Relaxed structures: GaN

Films of GaN with (110) faces were cut to different thicknesses. Each has the bulk's composition, and bare surfaces. The in-plane lattice was held at the bulk's, and all atoms relaxed.

GaN (Fm-3m), relaxed in PBEsol+D3(BJ) (GPAW):
{"group": "Fm-3m", "cell": {"a": 4.22}, "sites": [["Ga", "4a", 0, 0, 0], ["N", "4b", 0, 0, 0.5]]}

The (110) surface of GaN (Fm-3m), 4.5 Å film, relaxed in r2SCAN (VASP):
6
Lattice="2.9873 0 0 0 4.2247 0 0 0 15.986" pbc="T T F"
Ga 1.494 2.112 6.547
N 1.494 0 6.586
Ga 0 0 7.993
N 0 2.112 7.993
N 1.494 0 9.4
Ga 1.494 2.112 9.439

The (110) surface of GaN (Fm-3m), 4.5 Å film, relaxed in PBEsol (VASP):
6
Lattice="2.9859 0 0 0 4.2226 0 0 0 15.986" pbc="T T F"
Ga 1.493 2.111 6.544
N 1.493 0 6.586
Ga 0 0 7.993
N 0 2.111 7.993
N 1.493 0 9.4
Ga 1.493 2.111 9.442

The (110) surface of GaN (Fm-3m), 7.5 Å film, relaxed in r2SCAN (VASP):
10
Lattice="2.9873 0 0 0 4.2247 0 0 0 18.9719" pbc="T T F"
N 1.494 0 6.584
Ga 1.494 2.112 6.575
Ga 0 0 7.909
N 0 2.112 7.955
N 1.494 0 9.486
Ga 1.494 2.112 9.486
N 0 2.112 11.017
Ga 0 0 11.063
N 1.494 0 12.388
Ga 1.494 2.112 12.397

The (110) surface of GaN (Fm-3m), 7.5 Å film, relaxed in PBEsol (VASP):
10
Lattice="2.9859 0 0 0 4.2226 0 0 0 18.9719" pbc="T T F"
N 1.493 0 6.581
Ga 1.493 2.111 6.572
Ga 0 0 7.907
N 0 2.111 7.953
N 1.493 0 9.486
Ga 1.493 2.111 9.486
N 0 2.111 11.019
Ga 0 0 11.065
N 1.493 0 12.391
Ga 1.493 2.111 12.4

The (110) surface of GaN (Fm-3m), 10.5 Å film, relaxed in r2SCAN (VASP):
14
Lattice="2.9873 0 0 0 4.2247 0 0 0 21.9579" pbc="T T F"
N 1.494 0 6.584
Ga 1.494 2.112 6.585
Ga 0 0 7.885
N 0 2.112 7.945
N 1.494 0 9.501
Ga 1.494 2.112 9.512
Ga 0 0 10.979
N 0 2.112 10.979
Ga 1.494 2.112 12.446
N 1.494 0 12.457
N 0 2.112 14.013
Ga 0 0 14.073
N 1.494 0 15.374
Ga 1.494 2.112 15.373

The (110) surface of GaN (Fm-3m), 10.5 Å film, relaxed in PBEsol (VASP):
14
Lattice="2.9859 0 0 0 4.2226 0 0 0 21.9579" pbc="T T F"
N 1.493 0 6.585
Ga 1.493 2.111 6.581
Ga 0 0 7.886
N 0 2.111 7.945
N 1.493 0 9.501
Ga 1.493 2.111 9.512
Ga 0 0 10.979
N 0 2.111 10.979
Ga 1.493 2.111 12.446
N 1.493 0 12.457
N 0 2.111 14.013
Ga 0 0 14.071
N 1.493 0 15.373
Ga 1.493 2.111 15.377

The (110) surface of GaN (Fm-3m), 13.4 Å film, relaxed in r2SCAN (VASP):
18
Lattice="2.9873 0 0 0 4.2247 0 0 0 24.9438" pbc="T T F"
N 1.494 0 6.579
Ga 1.494 2.112 6.583
Ga 0 0 7.874
N 0 2.112 7.939
N 1.494 0 9.505
Ga 1.494 2.112 9.519
Ga 0 0 10.959
N 0 2.112 10.969
N 1.494 0 12.472
Ga 1.494 2.112 12.472
Ga 0 0 13.985
N 0 2.112 13.974
N 1.494 0 15.439
Ga 1.494 2.112 15.424
N 0 2.112 17.005
Ga 0 0 17.069
N 1.494 0 18.365
Ga 1.494 2.112 18.36

The (110) surface of GaN (Fm-3m), 13.4 Å film, relaxed in PBEsol (VASP):
18
Lattice="2.9859 0 0 0 4.2226 0 0 0 24.9438" pbc="T T F"
N 1.493 0 6.586
Ga 1.493 2.111 6.585
Ga 0 0 7.879
N 0 2.111 7.942
N 1.493 0 9.508
Ga 1.493 2.111 9.521
Ga 0 0 10.959
N 0 2.111 10.97
N 1.493 0 12.472
Ga 1.493 2.111 12.472
Ga 0 0 13.985
N 0 2.111 13.974
N 1.493 0 15.436
Ga 1.493 2.111 15.423
N 0 2.111 17.002
Ga 0 0 17.065
N 1.493 0 18.358
Ga 1.493 2.111 18.359

The (110) surface of GaN (Fm-3m), 13.4 Å film, relaxed in PBEsol+D3(BJ) (GPAW):
18
Lattice="2.9842 0 0 0 4.2202 0 0 0 24.9438" pbc="T T F"
N 1.492 0 6.553
Ga 1.492 2.11 6.557
Ga 0 0 7.899
N 0 2.11 7.952
N 1.492 0 9.496
Ga 1.492 2.11 9.509
Ga 0 0 10.964
N 0 2.11 10.973
N 1.492 0 12.472
Ga 1.492 2.11 12.472
Ga 0 0 13.98
N 0 2.11 13.971
N 1.492 0 15.448
Ga 1.492 2.11 15.435
Ga 0 0 17.045
N 0 2.11 16.991
N 1.492 0 18.391
Ga 1.492 2.11 18.387
